BaCaSr4In2O2 (I4/mmm)

BaCaSr4In2O2 was derived from BaSr2InO (P4/mmm) by replacing 50% of the Ba by Ca in an ordered pattern.

The geometry is from r2SCAN (our DFT code, 500 eV cutoff) under symmetry constraints. Values from the hybrid HSE06 (our DFT code), PBEsol (our DFT code) and the machine-learned potential MACE-MPA-0 follow a separate relaxation.

Computing times, on virtual CPUs of a shared AMD EPYC server
Method | k-points | One run
r2SCAN (our DFT code) | 6×6×6 | 71 s on 1 CPU
r2SCAN (VASP) | 6×6×6 | not given
PBEsol (our DFT code) | 6×6×6 | 40 s on 1 CPU
SCAN+rVV10 (VASP) | 6×6×6 | not given
r2SCAN (our DFT code, second run) | 6×6×6 | 37 s on 1 CPU
HSE06 (our DFT code) | 6×6×6 | 40 s on 8 CPUs
MACE-MPA-0 | n/a | under 1 s on 1 CPU
One run is the wall time to compute the 10-atom cell from scratch, at fixed geometry with those k-points, plus any analysis of its bands, orbitals and charges, which differs between methods.

HSE06 tends to make a metal's bands too wide and its moments too large, so a GGA is often nearer to measurement. The density of states is a broadened average over interpolated bands, and can be 20% or more from the value at the Fermi level itself.

The crystal is tetragonal (I4/mmm). Its primitive cell in JSON:
{"lattice_angstrom": [[-5.164, 5.164, 0.0], [-5.164, -5.164, 0.0], [5.164, 0.0, 5.2492]], "species": ["O", "O", "Sr", "Sr", "Sr", "Sr", "In", "In", "Ca", "Ba"], "fractional": [[0.2342, 0.2342, 0.4684], [0.7658, 0.7658, 0.5316], [0.5, 0.0, 0.5], [0.0, 0.5, 0.5], [0.0, 0.0, 0.5], [0.5, 0.5, 0.5], [0.0, 0.5, 0.0], [0.5, 0.0, 0.0], [0.0, 0.0, 0.0], [0.5, 0.5, 0.0]]}

Property | r2SCAN | HSE06 | PBEsol | MACE-MPA-0
Formation energy (eV/atom) | −1.449 | −1.307 | −1.337 | −1.331
Volume per atom (Å³) | 28.00 | 28.19 | 27.01 | 28.69
Bulk modulus (GPa) | n/a | 40 | 42 | 39
Density of states within 0.4 eV of E_F (states/eV per atom) | 0.60 | 0.50 | 0.64 | n/a
Shear modulus (GPa) | n/a | n/a | 24 | 24
Debye temperature from elasticity (K) | n/a | n/a | 244 | 247

It has no band gap in r2SCAN. It has none in HSE06 either.

At 0 K, r2SCAN finds no imaginary vibration at the zone centre, though MACE-MPA-0 finds a vibration that is very soft or unstable.